Monoclinic Mo3Co3Ge2Si2 from first principles

The starting structure is that of Co3Ge2 (P-6m2), with half of the Ge replaced by Si and half of the Co replaced by Mo in one ordered arrangement.

Structure relaxed by r2SCAN in our DFT code. Also run on that structure: WC (Quantum ESPRESSO). Relaxed separately: PBEsol (our DFT code) and the machine-learned potential PET-OMat-S.

Computing times, on virtual CPUs of a shared Intel Xeon (Granite Rapids) server
Method | k-points | One run
r2SCAN (our DFT code) | 5×8×4 | 2.7 min on 2 CPUs
r2SCAN (GPAW) | 5×8×4 | not given
PBEsol (our DFT code) | 5×8×4 | 2.5 min on 1 CPU
WC (Quantum ESPRESSO) | 5×8×4 | not given
r2SCAN+rVV10 (our DFT code) | 5×8×4 | 2.9 min on 2 CPUs
PET-OMat-S | n/a | under 1 s on 1 CPU
One run is the wall time to compute the 10-atom cell from scratch, at fixed geometry with those k-points, plus any analysis of its bands, orbitals and charges, which differs between methods.

The properties listed below are for a state with no moment on Co. The density of states is a broadened average over interpolated bands, and can be 20% or more from the value at the Fermi level itself. The k-mesh alone can make changes of about 3% in the density of states, so its trend here is hardly resolved.

{"space_group": "Pm (No. 6)", "abc_angstrom": [5.86, 3.548, 6.69], "angles": [90, 90.08, 90], "sites": [["Si", "1b", 0.4866, 0.5, 0.8201], ["Si", "1a", 0.544, 0, 0.3171], ["Co", "1a", 0.7428, 0, 0.7425], ["Co", "1a", 0.4225, 0, 0.9992], ["Co", "1b", 0.5662, 0.5, 0.5003], ["Ge", "1a", 0.0355, 0, 0.9751], ["Ge", "1b", 0.9457, 0.5, 0.5168], ["Mo", "1a", 0.2628, 0, 0.6151], ["Mo", "1b", 0.2332, 0.5, 0.2256], ["Mo", "1b", 0.7606, 0.5, 0.1216]]}

At 0 K, PET-OMat-S finds no imaginary vibration in a supercell of 80 atoms.

Property | r2SCAN | PBEsol | PET-OMat-S | WC
Formation energy (eV/atom) | −0.092 | −0.223 | −0.192 | n/a
Volume per atom (Å³) | 13.91 | 13.73 | 14.14 | n/a
Bulk modulus (GPa) | n/a | n/a | 188 | n/a
Density of states within 0.4 eV of E_F (states/eV per atom) | 0.81 | 0.87 | n/a | 0.90

It has no band gap in r2SCAN, and the states at the Fermi level are mainly Co d and Mo d.